Relaxed structures: K2HfF4BrCl

Hydrostatic pressure was applied to K2HfF4BrCl. The atoms and the lattice relaxed at each pressure.

K2HfF4BrCl (Cm), relaxed in PBEsol (our DFT code):
{"group": "Cm", "cell": {"a": 12.56, "b": 6.012, "c": 5.176, "beta": 93.61}, "sites": [["Br", "2a", 0.3065, 0.5, 0.1643], ["Cl", "2a", 0.1845, 0, 0.8314], ["F", "4b", 0.0441, 0.2386, 0.249], ["F", "4b", 0.4585, 0.2594, 0.7513], ["Hf", "2a", 0.0038, 0, 0.9968], ["K", "2a", 0.1302, 0.5, 0.6317], ["K", "2a", 0.3699, 0, 0.3752]]}

K2HfF4BrCl (Cm), at 1.5 GPa, relaxed in r2SCAN (our DFT code):
{"group": "Cm", "cell": {"a": 12.029, "b": 6.043, "c": 4.978, "beta": 93.93}, "sites": [["Br", "2a", 0.3033, 0.5, 0.1897], ["Cl", "2a", 0.1899, 0, 0.8101], ["F", "4b", 0.0513, 0.2396, 0.251], ["F", "4b", 0.4516, 0.2585, 0.7487], ["Hf", "2a", 0.004, 0, 0.9962], ["K", "2a", 0.1292, 0.5, 0.6565], ["K", "2a", 0.3677, 0, 0.3483]]}

K2HfF4BrCl (Cm), at 1.5 GPa, relaxed in PBEsol (our DFT code):
{"group": "Cm", "cell": {"a": 11.949, "b": 5.993, "c": 5.02, "beta": 94.27}, "sites": [["Br", "2a", 0.3024, 0.5, 0.1829], ["Cl", "2a", 0.1909, 0, 0.8173], ["F", "4b", 0.0511, 0.2402, 0.2515], ["F", "4b", 0.4518, 0.258, 0.748], ["Hf", "2a", 0.004, 0, 0.9963], ["K", "2a", 0.1313, 0.5, 0.6517], ["K", "2a", 0.3655, 0, 0.3529]]}

K2HfF4BrCl (Cm), at 1.5 GPa, relaxed in BLYP (SIESTA):
{"group": "Cm", "cell": {"a": 12.459, "b": 6.109, "c": 5.203, "beta": 93.85}, "sites": [["Br", "2a", 0.3038, 0.5, 0.1679], ["Cl", "2a", 0.1884, 0, 0.8289], ["F", "4b", 0.0468, 0.2386, 0.249], ["F", "4b", 0.4566, 0.2598, 0.75], ["Hf", "2a", 0.004, 0, 0.9968], ["K", "2a", 0.1314, 0.5, 0.6373], ["K", "2a", 0.3656, 0, 0.371]]}

K2HfF4BrCl (Cm), at 3 GPa, relaxed in r2SCAN (our DFT code):
{"group": "Cm", "cell": {"a": 11.786, "b": 6.013, "c": 4.845, "beta": 93.84}, "sites": [["Br", "2a", 0.3027, 0.5, 0.2046], ["Cl", "2a", 0.1915, 0, 0.7968], ["F", "4b", 0.0552, 0.2417, 0.2522], ["F", "4b", 0.4475, 0.2558, 0.748], ["Hf", "2a", 0.0039, 0, 0.9956], ["K", "2a", 0.1283, 0.5, 0.6731], ["K", "2a", 0.3683, 0, 0.3296]]}

K2HfF4BrCl (Cm), at 3 GPa, relaxed in PBEsol (our DFT code):
{"group": "Cm", "cell": {"a": 11.668, "b": 5.963, "c": 4.888, "beta": 94.26}, "sites": [["Br", "2a", 0.3016, 0.5, 0.1985], ["Cl", "2a", 0.1928, 0, 0.8034], ["F", "4b", 0.0554, 0.2422, 0.253], ["F", "4b", 0.4473, 0.2556, 0.7468], ["Hf", "2a", 0.004, 0, 0.9957], ["K", "2a", 0.1305, 0.5, 0.6677], ["K", "2a", 0.3657, 0, 0.3351]]}

K2HfF4BrCl (Cm), at 3 GPa, relaxed in BLYP (SIESTA):
{"group": "Cm", "cell": {"a": 12.079, "b": 6.08, "c": 5.087, "beta": 94.17}, "sites": [["Br", "2a", 0.3018, 0.5, 0.1816], ["Cl", "2a", 0.1918, 0, 0.8183], ["F", "4b", 0.0513, 0.2403, 0.2507], ["F", "4b", 0.452, 0.2583, 0.748], ["Hf", "2a", 0.004, 0, 0.9965], ["K", "2a", 0.1315, 0.5, 0.6513], ["K", "2a", 0.3643, 0, 0.3548]]}

K2HfF4BrCl (Cm), at 6 GPa, relaxed in r2SCAN (our DFT code):
{"group": "Cm", "cell": {"a": 11.541, "b": 5.952, "c": 4.623, "beta": 93.21}, "sites": [["Br", "2a", 0.3031, 0.5, 0.2287], ["Cl", "2a", 0.1924, 0, 0.7743], ["F", "4b", 0.0602, 0.2458, 0.2531], ["F", "4b", 0.4419, 0.2498, 0.7489], ["Hf", "2a", 0.0038, 0, 0.9938], ["K", "2a", 0.1262, 0.5, 0.7008], ["K", "2a", 0.3704, 0, 0.2984]]}

K2HfF4BrCl (Cm), at 6 GPa, relaxed in PBEsol (our DFT code):
{"group": "Cm", "cell": {"a": 11.409, "b": 5.909, "c": 4.643, "beta": 93.59}, "sites": [["Br", "2a", 0.3024, 0.5, 0.2265], ["Cl", "2a", 0.1933, 0, 0.777], ["F", "4b", 0.0611, 0.2464, 0.2541], ["F", "4b", 0.441, 0.2495, 0.7476], ["Hf", "2a", 0.0038, 0, 0.994], ["K", "2a", 0.1279, 0.5, 0.6983], ["K", "2a", 0.3685, 0, 0.301]]}

K2HfF4BrCl (Cm), at 6 GPa, relaxed in BLYP (SIESTA):
{"group": "Cm", "cell": {"a": 11.682, "b": 6.033, "c": 4.854, "beta": 94.03}, "sites": [["Br", "2a", 0.3016, 0.5, 0.2082], ["Cl", "2a", 0.1934, 0, 0.7939], ["F", "4b", 0.0581, 0.2436, 0.253], ["F", "4b", 0.4447, 0.2538, 0.7472], ["Hf", "2a", 0.0038, 0, 0.9954], ["K", "2a", 0.1295, 0.5, 0.679], ["K", "2a", 0.3662, 0, 0.3232]]}
